Relaxed structures: Ni3CuAl4

Biaxial strain was applied to Ni3CuAl4 in the (0001) plane. Positive strain is tensile. Indices refer to the conventional cell of the ordered crystal (R-3m). On the cubic axes of the simpler crystal in which Ni and Cu aren't told apart, (0001) is of the type {111}. The atoms and the rest of the lattice relaxed, so that the only stress is the imposed one.

Ni3CuAl4 (R-3m), relaxed in rVV10 (Quantum ESPRESSO) (doubtful):
{"group": "R-3m", "cell": {"a": 4.132, "c": 20.262}, "sites": [["Al", "6c", 0, 0, 0.1231], ["Al", "6c", 0, 0, 0.3732], ["Cu", "3b", 0, 0, 0.5], ["Ni", "3a", 0, 0, 0], ["Ni", "6c", 0, 0, 0.2495]]}

Ni3CuAl4 (R-3m), -2% biaxial strain in the (0001) plane, relaxed in PBEsol (VASP):
{"group": "R-3m", "cell": {"a": 3.995, "c": 20.202}, "sites": [["Al", "6c", 0, 0, 0.123], ["Al", "6c", 0, 0, 0.3733], ["Cu", "3b", 0, 0, 0.5], ["Ni", "3a", 0, 0, 0], ["Ni", "6c", 0, 0, 0.2498]]}

Ni3CuAl4 (R-3m), -1% biaxial strain in the (0001) plane, relaxed in PBEsol (VASP):
{"group": "R-3m", "cell": {"a": 4.036, "c": 20.087}, "sites": [["Al", "6c", 0, 0, 0.1231], ["Al", "6c", 0, 0, 0.3732], ["Cu", "3b", 0, 0, 0.5], ["Ni", "3a", 0, 0, 0], ["Ni", "6c", 0, 0, 0.2497]]}

Ni3CuAl4 (R-3m), +1% biaxial strain in the (0001) plane, relaxed in PBEsol (VASP):
{"group": "R-3m", "cell": {"a": 4.117, "c": 19.895}, "sites": [["Al", "6c", 0, 0, 0.1231], ["Al", "6c", 0, 0, 0.3731], ["Cu", "3b", 0, 0, 0.5], ["Ni", "3a", 0, 0, 0], ["Ni", "6c", 0, 0, 0.2495]]}

Ni3CuAl4 (R-3m), +2% biaxial strain in the (0001) plane, relaxed in PBEsol (VASP):
{"group": "R-3m", "cell": {"a": 4.158, "c": 19.812}, "sites": [["Al", "6c", 0, 0, 0.1232], ["Al", "6c", 0, 0, 0.373], ["Cu", "3b", 0, 0, 0.5], ["Ni", "3a", 0, 0, 0], ["Ni", "6c", 0, 0, 0.2494]]}

Ni3CuAl4 (R-3m), +2% biaxial strain in the (0001) plane, relaxed in rVV10 (Quantum ESPRESSO) (doubtful):
{"group": "R-3m", "cell": {"a": 4.213, "c": 20.092}, "sites": [["Al", "6c", 0, 0, 0.1232], ["Al", "6c", 0, 0, 0.373], ["Cu", "3b", 0, 0, 0.5], ["Ni", "3a", 0, 0, 0], ["Ni", "6c", 0, 0, 0.2493]]}

Ni3CuAl4 (R-3m), +2% biaxial strain in the (0001) plane, other dimensions held, relaxed in PBEsol (VASP):
{"group": "R-3m", "cell": {"a": 4.158, "c": 19.986}, "sites": [["Al", "6c", 0, 0, 0.1231], ["Al", "6c", 0, 0, 0.373], ["Cu", "3b", 0, 0, 0.5], ["Ni", "3a", 0, 0, 0], ["Ni", "6c", 0, 0, 0.2494]]}
